Li4H16As3PC4O12 (P1)

Li4H16As3PC4O12 was built from LiH4PCO3 (P21/c) by replacing 75% of the P by As in an ordered pattern. The last HSE06+D3 run on this cell left a force of 0.07 eV/Å, so it isn't at rest in the electronic state that this run found.

Method
We optimised the atoms and lattice with plane-wave HSE06+D3 in VASP. For comparison we relaxed it with the machine-learned potential MACE-MPA-0+D3(BJ).

Computing times, on virtual CPUs of a shared AMD EPYC server
Method | k-points | One run
HSE06+D3 (VASP) | 2×4×2 | not given
r2SCAN+D3(BJ) (our DFT code) | 2×5×2 | 1.8 min on 1 CPU
r2SCAN+rVV10 (our DFT code) | 2×5×2 | 78 s on 1 CPU
SCAN+rVV10 (VASP) | 2×5×2 | not given
MACE-MPA-0+D3(BJ) | n/a | 1.2 s on 1 CPU
One run is the wall time to compute the 40-atom cell from scratch, at fixed geometry with those k-points, plus any analysis of its bands, orbitals and charges, which differs between methods. Semilocal runs correct the energies, forces and stresses of HSE06+D3 (VASP) for a coarse k-mesh, and a single run's time leaves them out.

The formation energy's elemental references include diamond-cubic C and orthorhombic P. HSE06+D3 (VASP): In tests on layered crystals, this functional mostly had a layer's own lattice within 1%, but put the layers 2 to 3% too far apart. The HSE06+D3 k-mesh is coarse, which can put its gap about 0.1 eV off.

Structure
The crystal is triclinic (P1). Its primitive cell in fractional coordinates:
a, b, c = 9.476, 4.615, 9.419 Å; α, β, γ = 89.92°, 96.78°, 89.88°
H 0.2749 0.6626 0.9598
H 0.7325 0.1598 0.5372
H 0.7255 0.3212 0.0304
H 0.2722 0.8353 0.4629
H 0.0892 0.045 0.2177
H 0.9123 0.5437 0.2744
H 0.8958 0.979 0.7869
H 0.0934 0.4627 0.7277
H 0.1637 0.4013 0.2351
H 0.8379 0.9002 0.26
H 0.8278 0.621 0.7657
H 0.1617 0.1004 0.7405
H 0.0497 0.2999 0.076
H 0.9562 0.7947 0.416
H 0.9407 0.7195 0.9233
H 0.0448 0.2154 0.5858
Li 0.4959 0.091 0.3628
Li 0.5103 0.5919 0.1348
Li 0.5097 0.9039 0.6402
Li 0.4997 0.401 0.8611
C 0.1297 0.2268 0.1611
C 0.8738 0.7247 0.333
C 0.8566 0.794 0.8425
C 0.129 0.2793 0.6684
O 0.2223 0.8517 0.946
O 0.7843 0.3495 0.5515
O 0.7626 0.1202 0.0456
O 0.2201 0.6457 0.4486
O 0.3662 0.3738 0.0005
O 0.6412 0.8738 0.4985
O 0.6456 0.6356 0.992
O 0.3617 0.1201 0.5028
O 0.4084 0.9179 0.192
O 0.5969 0.4192 0.306
O 0.598 0.055 0.8187
O 0.4106 0.5726 0.6924
As 0.291 0.0932 0.0777
As 0.7149 0.5924 0.4202
As 0.2889 0.4035 0.5805
P 0.7042 0.9014 0.9238

Properties
Property | Method and value
Band gap (eV) | HSE06+D3 gives 6.56
Formation energy (eV/atom) | MACE-MPA-0+D3(BJ) gives −1.162
Volume per atom (Å³) | HSE06+D3 gives 10.22, MACE-MPA-0+D3(BJ) gives 10.76

In HSE06+D3 the gap is indirect; the valence edge is mainly O p.